Lu5Fe2B7 (Cmmm)

The starting structure is that of Lu5Re2C7 (Cmmm), with Re replaced by Fe, and C replaced by B.

Method
VASP relaxed the atoms and the lattice in PBE, with PBE PAW potentials (B, Fe_pv, Lu_3), a 520 eV cutoff, Gaussian smearing of 0.1 eV and 4×4×7 k-points along the computed cell's own vectors. The spins are collinear and spin–orbit coupling is left out, so no moment has an orbital part. An atom's moment is the part within a sphere round it, so the atoms' moments needn't add up to the cell's.

Computing times, on virtual CPUs of a shared server
Method | k-points | Work | Runs | Total CPU time
PBE (VASP) | 4×4×7 | 1 cell of 14 atoms, relaxed | 7 | 8.4 h
A total includes any relaxation, mostly from another method's geometry, and further runs for band edges, spin states, other properties or references, whose cells and meshes can differ.

The atoms moved far, or the cell changed much in shape, as it relaxed. So its bonds may not be those of the starting structure. The PBE formation energy is against the pure elements, each relaxed by the same method, and has no fitted corrections. In a test on known compounds, such values lay typically 0.05 eV per atom from measured enthalpies, and over 0.18 in one case of ten. It doesn't show whether the crystal is stable against other compounds.

Structure
The crystal is orthorhombic (Cmmm). Its 14-atom cell in JSON:
{"lattice_angstrom": [[3.9243, -6.8993, 0.0], [3.9243, 6.8993, 0.0], [0.0, 0.0, 3.7541]], "species": ["B", "B", "B", "B", "B", "B", "B", "Fe", "Fe", "Lu", "Lu", "Lu", "Lu", "Lu"], "fractional": [[0.2003, 0.2003, 0.0], [0.7997, 0.7997, 0.0], [0.0, 0.0, 0.0], [0.2861, 0.7139, 0.5], [0.7139, 0.2861, 0.5], [0.5, 0.0, 0.0], [0.0, 0.5, 0.0], [0.273, 0.727, 0.0], [0.727, 0.273, 0.0], [0.3325, 0.083, 0.5], [0.6675, 0.917, 0.5], [0.083, 0.3325, 0.5], [0.917, 0.6675, 0.5], [0.5, 0.5, 0.0]]}

Spin moments in μB, in the same order of atoms:
PBE: 0.00 0.00 0.00 0.00 0.00 0.00 0.00 0.00 0.00 0.00 0.00 0.00 0.00 0.00

Results
Property | Method and value
Net spin moment of the 14-atom cell | PBE gives 0.01 μB
Formation energy | PBE gives −0.128 eV/atom
Volume | PBE gives 14.52 Å³ per atom

In PBE the state given has no atom with a moment of 0.1 μB or more, and no gap or one of under 0.1 eV. Its spins started with sizes of 3 μB on Fe. The crystal was first relaxed from a start with parallel spins, and two other patterns of signs were then tried at that geometry. Both ended with much the same moments as the first. An order that wasn't tried may lie lower. The relaxation kept the symmetry of the atoms and their starting spins. Any distortions of under 0.02 Å were then averaged out.